Relaxed structures: Ti4Nb2CN5

Films of Ti4Nb2CN5 with (100) faces were cut to different thicknesses. Each has the bulk's composition, and bare surfaces. Indices refer to the conventional cell of the ordered crystal (C2/m). The in-plane lattice was held at the bulk's, and all atoms relaxed.

Ti4Nb2CN5 (C2/m), relaxed in PBEsol:
{"group": "C2/m", "cell": {"a": 10.056, "b": 3.021, "c": 8.57, "beta": 115.26}, "sites": [["C", "2c", 0, 0, 0.5], ["N", "2a", 0, 0, 0], ["N", "4i", 0.1718, 0.5, 0.3357], ["N", "4i", 0.1758, 0.5, 0.8378], ["Nb", "4i", 0.0019, 0, 0.7485], ["Ti", "4i", 0.1644, 0.5, 0.082], ["Ti", "4i", 0.1647, 0.5, 0.5822]]}

The (100) surface of Ti4Nb2CN5 (C2/m), 4.5 Å film, relaxed in r2SCAN:
12
Lattice="8.6256 0 0 0 3.0409 0 0 0 16.1982" pbc="T T F"
N 0.04 0 6.596
N 4.278 0 6.596
Ti 6.472 0 6.731
Ti 2.16 0 6.785
N 2.159 1.52 8.099
Nb 4.346 1.52 8.1
C 6.472 1.52 8.099
Nb 8.598 1.52 8.099
Ti 2.159 0 9.414
Ti 6.472 0 9.468
N 0.041 0 9.602
N 4.278 0 9.602

The (100) surface of Ti4Nb2CN5 (C2/m), 4.5 Å film, relaxed in PBEsol:
12
Lattice="8.5707 0 0 0 3.0209 0 0 0 16.1982" pbc="T T F"
N 0.025 0 6.595
N 4.266 0 6.595
Ti 6.43 0 6.733
Ti 2.146 0 6.782
N 2.145 1.51 8.099
Nb 4.305 1.51 8.1
C 6.431 1.51 8.099
Nb 8.556 1.51 8.098
Ti 2.145 0 9.416
Ti 6.432 0 9.465
N 0.025 0 9.603
N 4.266 0 9.604

The (100) surface of Ti4Nb2CN5 (C2/m), 9.1 Å film, relaxed in r2SCAN:
24
Lattice="8.6256 0 0 0 3.0409 0 0 0 20.7458" pbc="T T F"
N 0.061 0 6.579
N 4.273 0 6.577
Ti 6.426 0 6.698
Ti 2.201 0 6.798
Nb 4.359 1.52 8.038
C 6.473 1.52 8.042
Nb 8.579 1.52 7.964
N 2.156 1.52 8.09
N 0.012 0 9.637
Ti 2.147 0 9.59
Ti 6.485 0 9.57
N 4.311 0 9.679
N 2.166 1.52 11.067
N 6.465 1.52 11.108
Ti 4.331 1.52 11.155
Ti 8.618 1.52 11.176
C 0.005 0 12.704
Nb 2.119 0 12.708
N 4.321 0 12.656
Nb 6.524 0 12.782
Ti 4.277 1.52 13.948
Ti 0.051 1.52 14.048
N 2.205 1.52 14.169
N 6.417 1.52 14.167

The (100) surface of Ti4Nb2CN5 (C2/m), 9.1 Å film, relaxed in PBEsol:
24
Lattice="8.5707 0 0 0 3.0209 0 0 0 20.7458" pbc="T T F"
N 0.032 0 6.591
N 4.265 0 6.591
Ti 6.413 0 6.727
Ti 2.164 0 6.808
Nb 8.551 1.51 8.02
N 2.146 1.51 8.1
Nb 4.31 1.51 8.05
C 6.431 1.51 8.069
Ti 2.14 0 9.596
Ti 6.439 0 9.59
N 0.007 0 9.652
N 4.288 0 9.683
N 2.148 1.51 11.063
Ti 4.297 1.51 11.15
N 6.43 1.51 11.094
Ti 8.568 1.51 11.156
N 4.291 0 12.646
C 0.005 0 12.677
Nb 2.126 0 12.695
Nb 6.456 0 12.726
Ti 4.272 1.51 13.937
Ti 0.023 1.51 14.019
N 2.171 1.51 14.155
N 6.404 1.51 14.155

The (100) surface of Ti4Nb2CN5 (C2/m), 13.6 Å film, relaxed in r2SCAN:
36
Lattice="8.6256 0 0 0 3.0409 0 0 0 25.2934" pbc="T T F"
N 0.062 0 6.561
N 4.273 0 6.556
Ti 6.41 0 6.685
Ti 2.208 0 6.779
Nb 8.581 1.52 7.946
Nb 4.349 1.52 8.036
C 6.47 1.52 8.023
N 2.154 1.52 8.072
N 0.015 0 9.618
Ti 2.161 0 9.58
Ti 6.475 0 9.564
N 4.312 0 9.675
N 2.164 1.52 11.046
N 6.47 1.52 11.066
Ti 0.001 1.52 11.155
Ti 4.322 1.52 11.177
C 0.006 0 12.647
Nb 2.12 0 12.643
N 4.318 0 12.647
Nb 6.517 0 12.651
Ti 0.01 1.52 14.139
Ti 4.315 1.52 14.117
N 2.166 1.52 14.227
N 6.473 1.52 14.247
N 4.325 0 15.618
Ti 2.162 0 15.729
Ti 6.476 0 15.713
N 8.622 0 15.676
N 6.483 1.52 17.222
Nb 0.056 1.52 17.347
C 2.167 1.52 17.27
Nb 4.288 1.52 17.258
Ti 6.428 0 18.514
Ti 2.227 0 18.609
N 4.364 0 18.737
N 8.575 0 18.732

The (100) surface of Ti4Nb2CN5 (C2/m), 13.6 Å film, relaxed in PBEsol:
36
Lattice="8.5707 0 0 0 3.0209 0 0 0 25.2934" pbc="T T F"
N 0.034 0 6.587
N 4.263 0 6.59
Ti 6.404 0 6.729
Ti 2.168 0 6.808
Nb 8.55 1.51 8.015
N 2.144 1.51 8.097
Nb 4.307 1.51 8.063
C 6.43 1.51 8.066
Ti 2.145 0 9.597
Ti 6.435 0 9.596
N 0.008 0 9.651
N 4.288 0 9.691
N 2.149 1.51 11.057
N 6.43 1.51 11.078
Ti 0.002 1.51 11.159
Ti 4.293 1.51 11.177
C 0.006 0 12.647
Nb 2.123 0 12.643
N 4.291 0 12.647
Nb 6.459 0 12.65
Ti 0.009 1.51 14.135
Ti 4.289 1.51 14.117
N 2.152 1.51 14.215
N 6.433 1.51 14.237
N 0.003 0 15.643
N 4.294 0 15.602
Ti 2.147 0 15.697
Ti 6.437 0 15.696
C 2.152 1.51 17.228
Nb 4.275 1.51 17.231
N 6.438 1.51 17.196
Nb 0.032 1.51 17.279
Ti 6.413 0 18.486
Ti 2.178 0 18.565
N 4.319 0 18.703
N 8.548 0 18.707
